Relaxed structures: SnSi5Ge6

One point defect at a time was put into SnSi5Ge6: Si vacancy (site 2 of 5); Si-on-Ge antisite (site 6 of 6). The perfect cell has 24 atoms. Its lattice was held, and the atoms relaxed.

SnSi5Ge6 (Pm), relaxed in SCAN (VASP):
{"group": "Pm", "cell": {"a": 6.908, "b": 3.985, "c": 9.771, "beta": 90.05}, "sites": [["Ge", "1a", 0.0187, 0, 0.2368], ["Ge", "1a", 0.3325, 0, 0.5815], ["Ge", "1a", 0.6644, 0, 0.9221], ["Ge", "1b", 0.1703, 0.5, 0.9116], ["Ge", "1b", 0.4822, 0.5, 0.246], ["Ge", "1b", 0.8324, 0.5, 0.6014], ["Si", "1a", 0.0043, 0, 0.9923], ["Si", "1a", 0.3332, 0, 0.3322], ["Si", "1a", 0.6622, 0, 0.6746], ["Si", "1b", 0.1696, 0.5, 0.666], ["Si", "1b", 0.497, 0.5, 0.0011], ["Sn", "1b", 0.8333, 0.5, 0.3345]]}

A neutral Si vacancy (site 2 of 5) in SnSi5Ge6 (Pm), 24-atom cell, relaxed in r2SCAN (VASP):
23
Lattice="0 0 7.9686 6.9075 0.0004 3.9843 -0.0103 9.767 -3.9843" pbc="T T T"
Si 5.693 3.234 1.992
Ge 1.143 3.875 1.992
Sn 1.154 6.492 1.992
Ge 3.588 7.333 1.992
Si 3.472 9.715 1.992
Ge 6.777 7.419 3.939
Si 6.861 0.037 3.986
Ge 2.291 0.709 4.019
Si 2.328 3.133 3.978
Ge 4.583 4.1 4.002
Si 4.578 6.575 4.041
Ge 5.726 0.844 5.976
Si 5.72 3.244 5.976
Ge 1.152 3.881 5.976
Sn 1.331 6.552 5.976
Ge 3.647 7.811 5.976
Ge 2.291 0.709 7.934
Si 4.578 6.575 7.911
Si 6.861 0.037 7.967
Si 2.328 3.133 7.975
Ge 4.583 4.1 7.951
Ge 6.777 7.419 8.014
Ge 5.662 0.76 9.961

A neutral Si vacancy (site 2 of 5) in SnSi5Ge6 (Pm), 24-atom cell, relaxed in PBE (VASP):
23
Lattice="0 0 8.0501 6.977 0.0008 4.025 -0.0097 9.8662 -4.025" pbc="T T T"
Si 5.744 3.265 2.013
Ge 1.155 3.917 2.013
Sn 1.158 6.568 2.013
Ge 3.623 7.412 2.013
Si 3.506 9.817 2.013
Si 6.934 0.042 4.028
Ge 2.336 0.695 4.027
Si 2.357 3.152 4.011
Ge 4.628 4.147 4.045
Ge 6.838 7.499 3.965
Si 4.614 6.655 4.088
Ge 5.783 0.853 6.038
Si 5.778 3.279 6.038
Ge 1.167 3.885 6.038
Sn 1.364 6.601 6.038
Ge 3.682 7.953 6.038
Si 6.934 0.042 8.048
Ge 2.336 0.695 8.048
Ge 4.628 4.147 8.03
Si 4.614 6.655 7.987
Si 2.357 3.152 8.065
Ge 6.838 7.499 8.11
Ge 5.695 0.754 10.063

A neutral Si vacancy (site 2 of 5) in SnSi5Ge6 (Pm), 24-atom cell, relaxed in SCAN (VASP):
23
Lattice="0 0 7.9708 6.9083 0.0009 3.9854 -0.0095 9.7712 -3.9854" pbc="T T T"
Si 5.691 3.226 1.993
Ge 1.148 3.875 1.993
Sn 1.147 6.496 1.993
Ge 3.581 7.344 1.993
Si 3.474 9.725 1.993
Ge 6.776 7.423 3.931
Si 6.867 0.041 3.989
Ge 2.308 0.69 3.996
Si 2.336 3.121 3.973
Ge 4.584 4.11 4.003
Si 4.569 6.596 4.043
Ge 5.728 0.85 5.978
Si 5.721 3.255 5.978
Ge 1.157 3.851 5.978
Sn 1.344 6.539 5.978
Ge 3.639 7.875 5.978
Si 4.569 6.596 7.913
Si 6.867 0.041 7.967
Ge 2.308 0.69 7.96
Si 2.336 3.121 7.983
Ge 4.584 4.11 7.953
Ge 6.776 7.423 8.026
Ge 5.637 0.737 9.963

A neutral Si-on-Ge antisite (site 6 of 6) in SnSi5Ge6 (Pm), 24-atom cell, relaxed in r2SCAN (VASP):
24
Lattice="0 0 7.9686 6.9075 0.0004 3.9843 -0.0103 9.767 -3.9843" pbc="T T T"
Si 5.727 3.268 1.992
Ge 1.15 3.893 1.992
Sn 1.14 6.501 1.992
Ge 3.564 7.364 1.992
Si 3.466 9.756 1.992
Si 6.882 0.078 3.984
Ge 2.323 0.753 3.981
Si 2.328 3.171 3.982
Ge 4.6 4.093 3.989
Si 4.588 6.537 4.006
Ge 6.77 7.455 3.982
Ge 5.733 0.861 5.976
Si 5.73 3.257 5.976
Ge 1.153 3.895 5.976
Sn 1.171 6.512 5.976
Si 3.571 7.367 5.976
Si 3.472 9.726 5.976
Si 4.588 6.537 7.947
Si 6.882 0.078 7.969
Ge 2.323 0.753 7.972
Si 2.328 3.171 7.97
Ge 4.6 4.093 7.964
Ge 6.77 7.455 7.971
Ge 5.731 0.864 9.961

A neutral Si-on-Ge antisite (site 6 of 6) in SnSi5Ge6 (Pm), 24-atom cell, relaxed in PBE (VASP):
24
Lattice="0 0 8.0501 6.977 0.0008 4.025 -0.0097 9.8662 -4.025" pbc="T T T"
Si 5.785 3.303 2.013
Ge 1.164 3.929 2.013
Sn 1.152 6.567 2.013
Ge 3.602 7.441 2.013
Si 3.501 9.856 2.013
Si 6.949 0.082 4.024
Ge 2.347 0.758 4.02
Si 2.354 3.201 4.023
Ge 4.648 4.137 4.031
Ge 6.836 7.534 4.023
Si 4.632 6.607 4.051
Ge 5.788 0.872 6.038
Si 5.789 3.291 6.038
Ge 1.168 3.93 6.038
Sn 1.185 6.579 6.038
Si 3.609 7.442 6.038
Si 3.508 9.818 6.038
Ge 4.648 4.137 8.045
Si 4.632 6.607 8.024
Si 6.949 0.082 8.051
Ge 2.347 0.758 8.055
Si 2.354 3.201 8.053
Ge 6.836 7.534 8.052
Ge 5.786 0.874 10.063

A neutral Si-on-Ge antisite (site 6 of 6) in SnSi5Ge6 (Pm), 24-atom cell, relaxed in SCAN (VASP):
24
Lattice="0 0 7.9708 6.9083 0.0009 3.9854 -0.0095 9.7712 -3.9854" pbc="T T T"
Si 5.73 3.273 1.993
Ge 1.152 3.896 1.993
Sn 1.142 6.505 1.993
Ge 3.567 7.37 1.993
Si 3.463 9.762 1.993
Si 6.881 0.076 3.986
Ge 2.322 0.753 3.979
Si 2.33 3.175 3.982
Ge 4.602 4.096 3.99
Si 4.585 6.537 4.008
Ge 6.769 7.457 3.983
Ge 5.731 0.864 5.978
Si 5.732 3.264 5.978
Ge 1.157 3.896 5.978
Sn 1.172 6.514 5.978
Si 3.579 7.37 5.978
Si 3.476 9.726 5.978
Si 4.585 6.537 7.948
Si 6.881 0.076 7.97
Ge 2.322 0.753 7.977
Si 2.33 3.175 7.974
Ge 4.602 4.096 7.967
Ge 6.769 7.457 7.973
Ge 5.733 0.866 9.963
